Tetragonal Ba3Sn2S7 from first principles

Ba3Sn2S7 was derived from Ba3Hf2S7 (I4/mmm) by replacing Hf by Sn.

Our DFT code relaxed the cell in r2SCAN, with our DFT code's soft PAW datasets, plane waves to 500 eV, Gaussian smearing of 0.1 eV. A copy was also relaxed with PBEsol (our DFT code) and the machine-learned potential PET-OMat-S.

Computing times, on virtual CPUs of a shared AMD EPYC server
Method | k-points | One run
r2SCAN (our DFT code) | 7×7×7 | 89 s on 1 CPU
r2SCAN (VASP) | 7×7×7 | not given
PBEsol (our DFT code) | 7×7×7 | 52 s on 1 CPU
revTPSS (VASP) | 7×7×7 | not given
TASK (VASP) | 7×7×7 | not given
HSE06 (our DFT code) | 4×4×4 | 42 s on 4 CPUs
HSE12 (our DFT code) | 4×4×4 | 47 s on 4 CPUs
PET-OMat-S | n/a | under 1 s on 1 CPU
One run is the wall time to compute the 12-atom cell from scratch, at fixed geometry with those k-points, plus any analysis of its bands, orbitals and charges, which differs between methods.

A machine-learned potential finds that this structure, once disturbed, distorts and gains at least 24 meV per atom. The formation energy's elemental references include the S8 molecule. The density of states is a broadened average over interpolated bands, and can be 20% or more from the value at the Fermi level itself.

Tetragonal, I4/mmm (No. 139), with a = 5.035 Å, c = 25.438 Å
S 2b (0, 0, 1/2), 4e (0, 0, 0.2991), 8g (0, 1/2, 0.0904)
Ba 2a (0, 0, 0), 4e (0, 0, 0.1768)
Sn 4e (0, 0, 0.3957)

At 0 K, PBEsol finds no imaginary vibration at the zone centre, though PET-OMat-S finds it unstable, with imaginary vibration in a supercell of 48 atoms (down to 92i cm⁻¹).

Formation energy (eV/atom): r2SCAN gives −1.452, PBEsol gives −1.283, PET-OMat-S gives −1.193
Volume per atom (Å³): r2SCAN gives 26.87, PBEsol gives 25.97, PET-OMat-S gives 27.42
Bulk modulus (GPa): PBEsol gives 54, PET-OMat-S gives 47
Density of states within 0.4 eV of E_F (states/eV per atom): r2SCAN gives 0.32, PBEsol gives 0.30
Shear modulus (GPa): PBEsol gives 21, PET-OMat-S gives 19
Debye temperature from elasticity (K): PBEsol gives 242, PET-OMat-S gives 232
Highest phonon at Γ (cm⁻¹): PBEsol gives 349, PET-OMat-S gives 329

It has no band gap in r2SCAN, and the states at the Fermi level are mainly S p.